Relaxed structures: AgCd2GaS4

In AgCd2GaS4, every S atom was replaced by O, Se or Te. Each began in the structure of AgCd2GaS4, and the atoms and the lattice relaxed within its symmetry.

AgCd2GaS4 (Pmn21), relaxed in SG4 (VASP):
{"group": "Pmn2_1", "cell": {"a": 8.076, "b": 6.887, "c": 6.574}, "sites": [["Ag", "2a", 0, 0.8426, 0.0004], ["Cd", "4b", 0.2467, 0.6754, 0.5054], ["Ga", "2a", 0, 0.1767, 0.5006], ["S", "2a", 0, 0.1764, 0.8471], ["S", "2a", 0, 0.8656, 0.3816], ["S", "4b", 0.2361, 0.3245, 0.3896]]}

AgCd2GaS4 (Pmn21), relaxed in HISS (our DFT code):
{"group": "Pmn2_1", "cell": {"a": 8.171, "b": 6.906, "c": 6.608}, "sites": [["Ag", "2a", 0, 0.8408, 0.001], ["Cd", "4b", 0.2473, 0.6758, 0.5043], ["Ga", "2a", 0, 0.1775, 0.501], ["S", "2a", 0, 0.1831, 0.8445], ["S", "2a", 0, 0.8663, 0.3899], ["S", "4b", 0.2303, 0.3258, 0.3873]]}

AgCd2GaO4 (Pmn21), relaxed in PBEsol (our DFT code):
{"group": "Pmn2_1", "cell": {"a": 7.212, "b": 5.841, "c": 5.594}, "sites": [["Ag", "2a", 0, 0.7986, 0.9848], ["Cd", "4b", 0.2485, 0.6864, 0.5022], ["Ga", "2a", 0, 0.1784, 0.5053], ["O", "2a", 0, 0.1907, 0.8359], ["O", "2a", 0, 0.8763, 0.4051], ["O", "4b", 0.2103, 0.3267, 0.3921]]}

AgCd2GaO4 (Pmn21), relaxed in SG4 (VASP):
{"group": "Pmn2_1", "cell": {"a": 7.246, "b": 5.862, "c": 5.591}, "sites": [["Ag", "2a", 0, 0.7912, 0.9799], ["Cd", "4b", 0.2479, 0.6882, 0.5022], ["Ga", "2a", 0, 0.178, 0.5066], ["O", "2a", 0, 0.187, 0.8373], ["O", "2a", 0, 0.8785, 0.4021], ["O", "4b", 0.2093, 0.3267, 0.3948]]}

AgCd2GaO4 (Pmn21), relaxed in r2SCAN+D4 (our DFT code):
{"group": "Pmn2_1", "cell": {"a": 7.271, "b": 5.814, "c": 5.581}, "sites": [["Ag", "2a", 0, 0.8015, 0.9869], ["Cd", "4b", 0.2484, 0.6877, 0.501], ["Ga", "2a", 0, 0.1809, 0.5042], ["O", "2a", 0, 0.1967, 0.8337], ["O", "2a", 0, 0.8773, 0.4099], ["O", "4b", 0.2085, 0.3262, 0.3915]]}

AgCd2GaO4 (Pmn21), relaxed in HSE06 (our DFT code):
{"group": "Pmn2_1", "cell": {"a": 7.24, "b": 5.894, "c": 5.645}, "sites": [["Ag", "2a", 0, 0.8236, 0.9947], ["Cd", "4b", 0.2479, 0.682, 0.5009], ["Ga", "2a", 0, 0.1821, 0.5025], ["O", "2a", 0, 0.2059, 0.8289], ["O", "2a", 0, 0.879, 0.4176], ["O", "4b", 0.2088, 0.3265, 0.3872]]}

AgCd2GaO4 (Pmn21), relaxed in HISS (our DFT code):
{"group": "Pmn2_1", "cell": {"a": 7.197, "b": 5.857, "c": 5.611}, "sites": [["Ag", "2a", 0, 0.8244, 0.9957], ["Cd", "4b", 0.248, 0.6816, 0.5006], ["Ga", "2a", 0, 0.182, 0.5023], ["O", "2a", 0, 0.2062, 0.8284], ["O", "2a", 0, 0.8789, 0.4184], ["O", "4b", 0.2085, 0.3263, 0.3869]]}

AgCd2GaSe4 (Pmn21), relaxed in SG4 (VASP):
{"group": "Pmn2_1", "cell": {"a": 8.448, "b": 7.226, "c": 6.887}, "sites": [["Ag", "2a", 0, 0.8445, 0.0002], ["Cd", "4b", 0.2464, 0.6735, 0.5053], ["Ga", "2a", 0, 0.1764, 0.5004], ["Se", "2a", 0, 0.1756, 0.8513], ["Se", "2a", 0, 0.8621, 0.3794], ["Se", "4b", 0.2398, 0.3245, 0.3889]]}

AgCd2GaSe4 (Pmn21), relaxed in r2SCAN+D4 (our DFT code):
{"group": "Pmn2_1", "cell": {"a": 8.496, "b": 7.226, "c": 6.916}, "sites": [["Ag", "2a", 0, 0.8424, 0.0007], ["Cd", "4b", 0.2467, 0.6746, 0.5053], ["Ga", "2a", 0, 0.1772, 0.5008], ["Se", "2a", 0, 0.1784, 0.8491], ["Se", "2a", 0, 0.8633, 0.3829], ["Se", "4b", 0.2366, 0.3254, 0.3878]]}

AgCd2GaSe4 (Pmn21), relaxed in HISS (our DFT code):
{"group": "Pmn2_1", "cell": {"a": 8.521, "b": 7.233, "c": 6.918}, "sites": [["Ag", "2a", 0, 0.8423, 0.0012], ["Cd", "4b", 0.2471, 0.6742, 0.5045], ["Ga", "2a", 0, 0.1772, 0.501], ["Se", "2a", 0, 0.1807, 0.8483], ["Se", "2a", 0, 0.8633, 0.3867], ["Se", "4b", 0.2342, 0.3257, 0.3868]]}

AgCd2GaTe4 (Pmn21), relaxed in PBEsol (our DFT code):
{"group": "Pmn2_1", "cell": {"a": 8.974, "b": 7.733, "c": 7.367}, "sites": [["Ag", "2a", 0, 0.8434, 0.002], ["Cd", "4b", 0.2471, 0.6709, 0.5049], ["Ga", "2a", 0, 0.1741, 0.501], ["Te", "2a", 0, 0.1704, 0.8583], ["Te", "2a", 0, 0.8557, 0.3753], ["Te", "4b", 0.2452, 0.3251, 0.3867]]}

AgCd2GaTe4 (Pmn21), relaxed in SG4 (VASP):
{"group": "Pmn2_1", "cell": {"a": 8.982, "b": 7.737, "c": 7.362}, "sites": [["Ag", "2a", 0, 0.844, 0.0014], ["Cd", "4b", 0.2467, 0.6711, 0.5049], ["Ga", "2a", 0, 0.1743, 0.5009], ["Te", "2a", 0, 0.1707, 0.858], ["Te", "2a", 0, 0.8565, 0.3748], ["Te", "4b", 0.2452, 0.3248, 0.3874]]}

AgCd2GaTe4 (Pmn21), relaxed in r2SCAN+D4 (our DFT code):
{"group": "Pmn2_1", "cell": {"a": 9.041, "b": 7.763, "c": 7.414}, "sites": [["Ag", "2a", 0, 0.8432, 0.002], ["Cd", "4b", 0.2469, 0.6719, 0.5052], ["Ga", "2a", 0, 0.175, 0.501], ["Te", "2a", 0, 0.1729, 0.8555], ["Te", "2a", 0, 0.8577, 0.3776], ["Te", "4b", 0.2426, 0.3255, 0.3866]]}

AgCd2GaTe4 (Pmn21), relaxed in HSE06 (our DFT code):
{"group": "Pmn2_1", "cell": {"a": 9.106, "b": 7.812, "c": 7.451}, "sites": [["Ag", "2a", 0, 0.8431, 0.0021], ["Cd", "4b", 0.2473, 0.6716, 0.5045], ["Ga", "2a", 0, 0.175, 0.5011], ["Te", "2a", 0, 0.1737, 0.8554], ["Te", "2a", 0, 0.8576, 0.3796], ["Te", "4b", 0.2414, 0.3254, 0.3863]]}

AgCd2GaTe4 (Pmn21), relaxed in HISS (our DFT code):
{"group": "Pmn2_1", "cell": {"a": 9.065, "b": 7.766, "c": 7.416}, "sites": [["Ag", "2a", 0, 0.8426, 0.0022], ["Cd", "4b", 0.2473, 0.6719, 0.5045], ["Ga", "2a", 0, 0.175, 0.5011], ["Te", "2a", 0, 0.1747, 0.8545], ["Te", "2a", 0, 0.858, 0.3808], ["Te", "4b", 0.2401, 0.3257, 0.386]]}

AgCd2GaSe4 (Pmn21), held on the lattice of AgCd2GaS4, relaxed in r2SCAN (our DFT code):
{"group": "Pmn2_1", "cell": {"a": 8.177, "b": 6.926, "c": 6.631}, "sites": [["Ag", "2a", 0, 0.788, 0.9836], ["Cd", "4b", 0.2428, 0.7194, 0.5178], ["Ga", "2a", 0, 0.2001, 0.5067], ["Se", "2a", 0, 0.1431, 0.854], ["Se", "2a", 0, 0.892, 0.3581], ["Se", "4b", 0.2315, 0.3645, 0.3909]]}

AgCd2GaSe4 (Pmn21), held on the lattice of AgCd2GaS4, relaxed in PBEsol (our DFT code):
{"group": "Pmn2_1", "cell": {"a": 8.065, "b": 6.882, "c": 6.575}, "sites": [["Ag", "2a", 0, 0.7707, 0.9892], ["Cd", "4b", 0.2436, 0.7339, 0.5211], ["Ga", "2a", 0, 0.2109, 0.5086], ["Se", "2a", 0, 0.1246, 0.8534], ["Se", "2a", 0, 0.9018, 0.3517], ["Se", "4b", 0.2325, 0.3786, 0.3873]]}

AgCd2GaSe4 (Pmn21), held on the lattice of AgCd2GaS4, relaxed in SG4 (VASP):
{"group": "Pmn2_1", "cell": {"a": 8.076, "b": 6.887, "c": 6.574}, "sites": [["Ag", "2a", 0, 0.7541, 0.9919], ["Cd", "4b", 0.2439, 0.7464, 0.525], ["Ga", "2a", 0, 0.2175, 0.5102], ["Se", "2a", 0, 0.1129, 0.8506], ["Se", "2a", 0, 0.9097, 0.3459], ["Se", "4b", 0.2305, 0.388, 0.3855]]}

AgCd2GaSe4 (Pmn21), held on the lattice of AgCd2GaS4, relaxed in r2SCAN+D4 (our DFT code):
{"group": "Pmn2_1", "cell": {"a": 8.14, "b": 6.895, "c": 6.607}, "sites": [["Ag", "2a", 0, 0.7726, 0.9853], ["Cd", "4b", 0.243, 0.73, 0.5206], ["Ga", "2a", 0, 0.2062, 0.5084], ["Se", "2a", 0, 0.1322, 0.8531], ["Se", "2a", 0, 0.8988, 0.3536], ["Se", "4b", 0.2298, 0.3737, 0.389]]}

AgCd2GaSe4 (Pmn21), held on the lattice of AgCd2GaS4, relaxed in HSE06 (our DFT code):
{"group": "Pmn2_1", "cell": {"a": 8.205, "b": 6.949, "c": 6.642}, "sites": [["Ag", "2a", 0, 0.821, 0.9886], ["Cd", "4b", 0.2437, 0.6948, 0.5112], ["Ga", "2a", 0, 0.1876, 0.5023], ["Se", "2a", 0, 0.1658, 0.8534], ["Se", "2a", 0, 0.8753, 0.37], ["Se", "4b", 0.2362, 0.3431, 0.3915]]}

AgCd2GaSe4 (Pmn21), held on the lattice of AgCd2GaS4, relaxed in HISS (our DFT code):
{"group": "Pmn2_1", "cell": {"a": 8.171, "b": 6.906, "c": 6.607}, "sites": [["Ag", "2a", 0, 0.825, 0.9912], ["Cd", "4b", 0.2444, 0.6899, 0.5096], ["Ga", "2a", 0, 0.1848, 0.502], ["Se", "2a", 0, 0.1698, 0.8526], ["Se", "2a", 0, 0.8719, 0.3736], ["Se", "4b", 0.2357, 0.3387, 0.3906]]}
